Relaxed structures: ScSnO2

In ScSnO2, a fraction x of the Sc atoms was replaced by Lu. Every composition used one cell of 12 atoms with 3 of these sites, and the atoms and the lattice relaxed.

ScSnO2 (C2/m), relaxed in r2SCAN (our DFT code):
{"group": "C2/m", "cell": {"a": 5.552, "b": 3.203, "c": 6.935, "beta": 105.5}, "sites": [["O", "4i", 0.1144, 0.5, 0.8434], ["Sc", "2a", 0, 0, 0], ["Sn", "2d", 0, 0.5, 0.5]]}

ScSnO2 (C2/m), relaxed in PBEsol (our DFT code):
{"group": "C2/m", "cell": {"a": 5.529, "b": 3.189, "c": 6.916, "beta": 105.48}, "sites": [["O", "4i", 0.1146, 0.5, 0.8438], ["Sc", "2a", 0, 0, 0], ["Sn", "2d", 0, 0.5, 0.5]]}

ScSnO2 (C2/m), relaxed in optPBE-vdW (VASP):
{"group": "C2/m", "cell": {"a": 5.61, "b": 3.237, "c": 7.037, "beta": 105.42}, "sites": [["O", "4i", 0.1148, 0.5, 0.8443], ["Sc", "2a", 0, 0, 0], ["Sn", "2d", 0, 0.5, 0.5]]}

ScSnO2 (C2/m), relaxed in HSE06 (our DFT code):
{"group": "C2/m", "cell": {"a": 5.55, "b": 3.202, "c": 6.927, "beta": 105.51}, "sites": [["O", "4i", 0.1146, 0.5, 0.8439], ["Sc", "2a", 0, 0, 0], ["Sn", "2d", 0, 0.5, 0.5]]}

LuSc2Sn3O6 (C2/m), relaxed in PBEsol (our DFT code):
{"group": "C2/m", "cell": {"a": 5.615, "b": 9.717, "c": 6.955, "beta": 105.64}, "sites": [["Lu", "2a", 0, 0, 0], ["O", "4i", 0.1023, 0.5, 0.8423], ["O", "8j", 0.1199, 0.1726, 0.8423], ["Sc", "4g", 0, 0.3334, 0], ["Sn", "2d", 0, 0.5, 0.5], ["Sn", "4h", 0, 0.1693, 0.5]]}

LuSc2Sn3O6 (C2/m), relaxed in optPBE-vdW (VASP):
{"group": "C2/m", "cell": {"a": 5.702, "b": 9.87, "c": 7.08, "beta": 105.59}, "sites": [["Lu", "2a", 0, 0, 0], ["O", "4i", 0.1025, 0.5, 0.8429], ["O", "8j", 0.1201, 0.1726, 0.8428], ["Sc", "4g", 0, 0.3334, 0], ["Sn", "2d", 0, 0.5, 0.5], ["Sn", "4h", 0, 0.1694, 0.5]]}

LuSc2Sn3O6 (C2/m), relaxed in HSE06 (our DFT code):
{"group": "C2/m", "cell": {"a": 5.644, "b": 9.768, "c": 6.967, "beta": 105.69}, "sites": [["Lu", "2a", 0, 0, 0], ["O", "4i", 0.1014, 0.5, 0.8421], ["O", "8j", 0.1202, 0.1731, 0.8421], ["Sc", "4g", 0, 0.3334, 0], ["Sn", "2d", 0, 0.5, 0.5], ["Sn", "4h", 0, 0.1699, 0.5]]}

Lu2ScSn3O6 (C2/m), relaxed in optPBE-vdW (VASP):
{"group": "C2/m", "cell": {"a": 5.797, "b": 10.037, "c": 7.122, "beta": 105.75}, "sites": [["Lu", "4g", 0, 0.3333, 0], ["O", "4i", 0.1253, 0.5, 0.8415], ["O", "8j", 0.1081, 0.1608, 0.8415], ["Sc", "2a", 0, 0, 0], ["Sn", "2d", 0, 0.5, 0.5], ["Sn", "4h", 0, 0.1638, 0.5]]}

Lu2ScSn3O6 (C2/m), relaxed in HSE06 (our DFT code):
{"group": "C2/m", "cell": {"a": 5.742, "b": 9.937, "c": 7.006, "beta": 105.88}, "sites": [["Lu", "4g", 0, 0.3333, 0], ["O", "4i", 0.1257, 0.5, 0.8404], ["O", "8j", 0.1073, 0.1603, 0.8405], ["Sc", "2a", 0, 0, 0], ["Sn", "2d", 0, 0.5, 0.5], ["Sn", "4h", 0, 0.1627, 0.5]]}

LuSnO2 (C2/m), relaxed in r2SCAN (our DFT code):
{"group": "C2/m", "cell": {"a": 5.82, "b": 3.358, "c": 7.051, "beta": 105.99}, "sites": [["Lu", "2a", 0, 0, 0], ["O", "4i", 0.113, 0.5, 0.8391], ["Sn", "2d", 0, 0.5, 0.5]]}

LuSnO2 (C2/m), relaxed in PBEsol (our DFT code):
{"group": "C2/m", "cell": {"a": 5.799, "b": 3.346, "c": 7.037, "beta": 105.95}, "sites": [["Lu", "2a", 0, 0, 0], ["O", "4i", 0.1132, 0.5, 0.8396], ["Sn", "2d", 0, 0.5, 0.5]]}

LuSnO2 (started in C2/m), relaxed in optPBE-vdW (VASP):
{"group": "R-3m", "cell": {"a": 3.402, "c": 20.679}, "sites": [["Lu", "3a", 0, 0, 0], ["O", "6c", 0, 0, 0.3866], ["Sn", "3b", 0, 0, 0.5]]}

LuSnO2 (C2/m), relaxed in HSE06 (our DFT code):
{"group": "C2/m", "cell": {"a": 5.842, "b": 3.371, "c": 7.05, "beta": 106.05}, "sites": [["Lu", "2a", 0, 0, 0], ["O", "4i", 0.113, 0.5, 0.839], ["Sn", "2d", 0, 0.5, 0.5]]}
